Relaxed structures: MgTiPd14

One point defect at a time was put into MgTiPd14: Pd vacancy (site 1 of 5); Mg-on-Pd antisite (site 2 of 5). The perfect cell has 32 atoms. Its lattice was held, and the atoms relaxed.

A neutral Pd vacancy (site 1 of 5) in MgTiPd14 (P4/mmm), 32-atom cell, relaxed in r2SCAN (VASP):
{"group": "I4/mmm", "cell": {"a": 7.828, "c": 15.66}, "sites": [["Mg", "4e", 0, 0, 0.25], ["Pd", "2b", 0, 0, 0.5], ["Pd", "4c", 0, 0.5, 0], ["Pd", "8f", 0.25, 0.25, 0.25], ["Pd", "8h", 0.2492, 0.2492, 0], ["Pd", "16n", 0, 0.2506, 0.1257], ["Pd", "16n", 0, 0.2535, 0.3726], ["Ti", "4d", 0, 0.5, 0.25]]}

A neutral Pd vacancy (site 1 of 5) in MgTiPd14 (P4/mmm), 32-atom cell, relaxed in PBEsol (VASP):
{"group": "I4/mmm", "cell": {"a": 7.758, "c": 15.518}, "sites": [["Mg", "4e", 0, 0, 0.2501], ["Pd", "2b", 0, 0, 0.5], ["Pd", "4c", 0, 0.5, 0], ["Pd", "8f", 0.25, 0.25, 0.25], ["Pd", "8h", 0.249, 0.249, 0], ["Pd", "16n", 0, 0.2507, 0.125], ["Pd", "16n", 0, 0.2535, 0.3734], ["Ti", "4d", 0, 0.5, 0.25]]}

A neutral Mg-on-Pd antisite (site 2 of 5) in MgTiPd14 (P4/mmm), 32-atom cell, relaxed in r2SCAN (VASP):
{"group": "I4/mmm", "cell": {"a": 7.828, "c": 15.66}, "sites": [["Mg", "2b", 0, 0, 0.5], ["Mg", "4d", 0, 0.5, 0.25], ["Pd", "2a", 0, 0, 0], ["Pd", "4c", 0, 0.5, 0], ["Pd", "8f", 0.25, 0.25, 0.25], ["Pd", "8h", 0.2493, 0.2493, 0.5], ["Pd", "16n", 0, 0.2474, 0.1271], ["Pd", "16n", 0, 0.2482, 0.3731], ["Ti", "4e", 0, 0, 0.2508]]}

A neutral Mg-on-Pd antisite (site 2 of 5) in MgTiPd14 (P4/mmm), 32-atom cell, relaxed in PBEsol (VASP):
{"group": "I4/mmm", "cell": {"a": 7.758, "c": 15.518}, "sites": [["Mg", "2b", 0, 0, 0.5], ["Mg", "4d", 0, 0.5, 0.25], ["Pd", "2a", 0, 0, 0], ["Pd", "4c", 0, 0.5, 0], ["Pd", "8f", 0.25, 0.25, 0.25], ["Pd", "8h", 0.2499, 0.2499, 0.5], ["Pd", "16n", 0, 0.2473, 0.1265], ["Pd", "16n", 0, 0.2487, 0.3734], ["Ti", "4e", 0, 0, 0.2511]]}
